Relaxed structures: Ta3Au

In Ta3Au, one Ta atom in 24 was replaced by Sc, Mn or Mo. All runs used one cell of 32 atoms, in which the atoms and the lattice relaxed.

Sc substituting for Ta in Ta3Au (Pm-3n), 1 in 24, relaxed in r2SCAN:
{"group": "I-4m2", "cell": {"a": 10.429, "c": 10.437}, "sites": [["Au", "8i", 0, 0.2509, 0.3726], ["Au", "8i", 0, 0.2521, 0.8716], ["Sc", "2d", 0, 0.5, 0.75], ["Ta", "2a", 0, 0, 0], ["Ta", "2b", 0, 0, 0.5], ["Ta", "2c", 0, 0.5, 0.25], ["Ta", "4e", 0, 0, 0.2495], ["Ta", "4f", 0, 0.5, 0.0062], ["Ta", "16j", 0.1243, 0.249, 0.1227], ["Ta", "16j", 0.1256, 0.2473, 0.6227]]}

Sc substituting for Ta in Ta3Au (Pm-3n), 1 in 24, relaxed in PBEsol:
{"group": "I-4m2", "cell": {"a": 10.368, "c": 10.365}, "sites": [["Au", "8i", 0, 0.251, 0.373], ["Au", "8i", 0, 0.2521, 0.8719], ["Sc", "2d", 0, 0.5, 0.75], ["Ta", "2a", 0, 0, 0], ["Ta", "2b", 0, 0, 0.5], ["Ta", "2c", 0, 0.5, 0.25], ["Ta", "4e", 0, 0, 0.2494], ["Ta", "4f", 0, 0.5, 0.0047], ["Ta", "16j", 0.1244, 0.249, 0.1231], ["Ta", "16j", 0.1255, 0.2473, 0.6227]]}

Mn substituting for Ta in Ta3Au (Pm-3n), 1 in 24, spin-polarized, relaxed in r2SCAN:
{"group": "I-4m2", "cell": {"a": 10.398, "c": 10.4}, "sites": [["Au", "8i", 0, 0.2493, 0.3732], ["Au", "8i", 0, 0.2511, 0.8713], ["Mn", "2d", 0, 0.5, 0.75], ["Ta", "2a", 0, 0, 0], ["Ta", "2b", 0, 0, 0.5], ["Ta", "2c", 0, 0.5, 0.25], ["Ta", "4e", 0, 0, 0.2507], ["Ta", "4f", 0, 0.5, 0.0006], ["Ta", "16j", 0.1249, 0.2509, 0.1233], ["Ta", "16j", 0.125, 0.2509, 0.6251]]}

Mn substituting for Ta in Ta3Au (Pm-3n), 1 in 24, spin-polarized, relaxed in PBEsol:
{"group": "I-4m2", "cell": {"a": 10.333, "c": 10.301}, "sites": [["Au", "8i", 0, 0.2495, 0.3748], ["Au", "8i", 0, 0.2508, 0.8723], ["Mn", "2d", 0, 0.5, 0.75], ["Ta", "2a", 0, 0, 0], ["Ta", "2b", 0, 0, 0.5], ["Ta", "2c", 0, 0.5, 0.25], ["Ta", "4e", 0, 0, 0.2507], ["Ta", "4f", 0, 0.5, 0.5087], ["Ta", "16j", 0.125, 0.2513, 0.125], ["Ta", "16j", 0.1252, 0.2514, 0.6254]]}

Mo substituting for Ta in Ta3Au (Pm-3n), 1 in 24, relaxed in r2SCAN:
{"group": "I-4m2", "cell": {"a": 10.414, "c": 10.383}, "sites": [["Au", "8i", 0, 0.2452, 0.8755], ["Au", "8i", 0, 0.2477, 0.3752], ["Mo", "2d", 0, 0.5, 0.75], ["Ta", "2a", 0, 0, 0], ["Ta", "2b", 0, 0, 0.5], ["Ta", "2c", 0, 0.5, 0.25], ["Ta", "4e", 0, 0, 0.2507], ["Ta", "4f", 0, 0.5, 0.5094], ["Ta", "16j", 0.1249, 0.2536, 0.1258], ["Ta", "16j", 0.1255, 0.2532, 0.6255]]}

Mo substituting for Ta in Ta3Au (Pm-3n), 1 in 24, relaxed in PBEsol:
{"group": "I-4m2", "cell": {"a": 10.349, "c": 10.321}, "sites": [["Au", "8i", 0, 0.2467, 0.8753], ["Au", "8i", 0, 0.2487, 0.3755], ["Mo", "2d", 0, 0.5, 0.75], ["Ta", "2a", 0, 0, 0], ["Ta", "2b", 0, 0, 0.5], ["Ta", "2c", 0, 0.5, 0.25], ["Ta", "4e", 0, 0, 0.2509], ["Ta", "4f", 0, 0.5, 0.5082], ["Ta", "16j", 0.125, 0.2525, 0.1257], ["Ta", "16j", 0.1254, 0.2523, 0.6257]]}

Mo substituting for Ta in Ta3Au (Pm-3n), 1 in 24, relaxed in HSE06:
{"group": "I-4m2", "cell": {"a": 10.424, "c": 10.384}, "sites": [["Au", "8i", 0, 0.2431, 0.8753], ["Au", "8i", 0, 0.2459, 0.3746], ["Mo", "2d", 0, 0.5, 0.75], ["Ta", "2a", 0, 0, 0], ["Ta", "2b", 0, 0, 0.5], ["Ta", "2c", 0, 0.5, 0.25], ["Ta", "4e", 0, 0, 0.2504], ["Ta", "4f", 0, 0.5, 0.5121], ["Ta", "16j", 0.125, 0.2558, 0.1257], ["Ta", "16j", 0.1256, 0.255, 0.6254]]}
